Relaxed structures: WMo3N2

Films of WMo3N2 with (100) faces were cut to different thicknesses. Each has the bulk's composition, and bare surfaces. Indices refer to the conventional cell of the ordered crystal (Imm2). On the tetragonal axes of the simpler crystal in which Mo and W aren't told apart, (100) is of the type {100}. The in-plane lattice was held at the bulk's, and all atoms relaxed.

WMo3N2 (Imm2), relaxed in PBE (Quantum ESPRESSO):
{"group": "Imm2", "cell": {"a": 4.211, "b": 4.24, "c": 8.23}, "sites": [["Mo", "2a", 0, 0, 0.7459], ["Mo", "2b", 0, 0.5, 0.0215], ["Mo", "2b", 0, 0.5, 0.5023], ["N", "2a", 0, 0, 0.4868], ["N", "2b", 0, 0.5, 0.7628], ["W", "2a", 0, 0, 0.2306]]}

The (100) surface of WMo3N2 (Imm2), 4.2 Å film, relaxed in PBE (Quantum ESPRESSO):
12
Lattice="4.2405 0 0 0 8.2303 0 0 0 15.1051" pbc="T T F"
N 0 2.206 6.286
N 2.12 8.096 6.4
Mo 2.12 2.03 6.538
Mo 0 4.274 6.633
Mo 0 8.199 6.639
W 2.12 6.059 6.748
W 0 1.944 8.357
Mo 2.12 0.159 8.472
Mo 2.12 4.084 8.466
Mo 0 6.145 8.567
N 0 3.981 8.705
N 2.12 6.321 8.819

The (100) surface of WMo3N2 (Imm2), 6.3 Å film, relaxed in PBE (Quantum ESPRESSO):
18
Lattice="4.2405 0 0 0 8.2303 0 0 0 17.2103" pbc="T T F"
N 2.12 8.058 6.345
N 0 2.212 6.385
Mo 0 0.058 6.596
Mo 2.12 1.979 6.608
Mo 0 4.309 6.593
W 2.12 6.022 6.622
Mo 2.12 0.068 8.605
W 0 1.99 8.605
Mo 2.12 3.871 8.605
N 0 4.099 8.605
N 2.12 6.179 8.605
Mo 0 6.416 8.605
Mo 0 0.058 10.614
Mo 2.12 1.979 10.602
Mo 0 4.309 10.617
W 2.12 6.022 10.588
N 0 2.212 10.826
N 2.12 8.058 10.865

The (100) surface of WMo3N2 (Imm2), 8.4 Å film, relaxed in PBE (Quantum ESPRESSO):
24
Lattice="4.2405 0 0 0 8.2303 0 0 0 19.3154" pbc="T T F"
N 2.12 8.074 6.33
N 0 2.205 6.36
Mo 0 0.053 6.58
Mo 2.12 1.985 6.577
Mo 0 4.305 6.593
W 2.12 6.049 6.644
W 0 2.003 8.547
Mo 2.12 0.057 8.555
Mo 2.12 3.931 8.589
N 0 4.121 8.59
N 2.12 6.147 8.626
Mo 0 6.337 8.615
N 2.12 0.006 10.725
N 0 2.032 10.689
Mo 2.12 2.221 10.7
Mo 0 8.046 10.727
Mo 0 4.172 10.761
W 2.12 6.118 10.768
Mo 2.12 0.19 12.723
W 0 1.934 12.672
Mo 2.12 4.168 12.735
Mo 0 6.1 12.739
N 0 3.959 12.986
N 2.12 6.32 12.955
